BeCd3SeTe3 (Cm)

BeCd3SeTe3 was built from BeZn3SeTe3 (Cm; itself made from ZnTe by substitution) by replacing Zn by Cd.

Method
Our DFT code relaxed the cell in r2SCAN, with our DFT code's soft PAW datasets, plane waves to 500 eV, Gaussian smearing of 0.02 eV. That geometry also served for the hybrid HSE06 (VASP). A copy was also relaxed with PBEsol (our DFT code) and r2SCAN+SOC (our DFT code).

Computing times, on virtual CPUs of a shared AMD EPYC server
Method | k-points | One run
r2SCAN (our DFT code) | 6×4×6 | 2.4 min on 1 CPU
PBEsol (our DFT code) | 6×4×6 | 77 s on 1 CPU
r2SCAN+SOC (our DFT code) | 6×4×6 | 2.8 min on 4 CPUs
HSE06 (VASP) | 4×2×4 | not given
DD-PBE0 (VASP) | 4×2×4 | not given
One run is the wall time to compute the 8-atom cell from scratch, at fixed geometry with those k-points, plus any analysis of its bands, orbitals and charges, which differs between methods. One run of DD-PBE0 (VASP) leaves out the run for its permittivity.

Structure
Monoclinic, Cm (No. 8), with a = 16.162 Å, b = 4.395 Å, c = 7.633 Å, β = 117.1°
Be 2a (0.4888, 0, 0.146)
Cd 2a (0.2389, 0, 0.590), 2a (0.0047, 0, 0.673), 2a (0.7647, 0, 0.089)
Se 2a (0.3305, 0, 0.990)
Te 2a (0.0437, 0, 0.347), 2a (0.8117, 0, 0.488), 2a (0.5668, 0, 0.927)

Be has 1 Se at 2.28 and 3 Te at 2.51 to 2.59 Å.

Properties
Property | r2SCAN | HSE06 | PBEsol | r2SCAN+SOC
Band gap (eV) | 1.27 | 1.65 | 0.80 | 1.08
Formation energy (eV/atom) | −0.540 | n/a | −0.374 | −0.533
Volume per atom (Å³) | 30.17 | n/a | 29.26 | 30.17
Bulk modulus (GPa) | n/a | n/a | 46 | n/a
Harmonic-mean electron mass (m_e) | 0.143 | n/a | 0.106 | 0.138
Harmonic-mean hole mass (m_e) | 0.31 | n/a | 0.24 | 0.26
Shear modulus (GPa) | n/a | n/a | 17 | n/a

In r2SCAN the gap is direct; the valence edge is mainly Te p.

Stability
At 0 K, r2SCAN finds no imaginary vibration at the zone centre.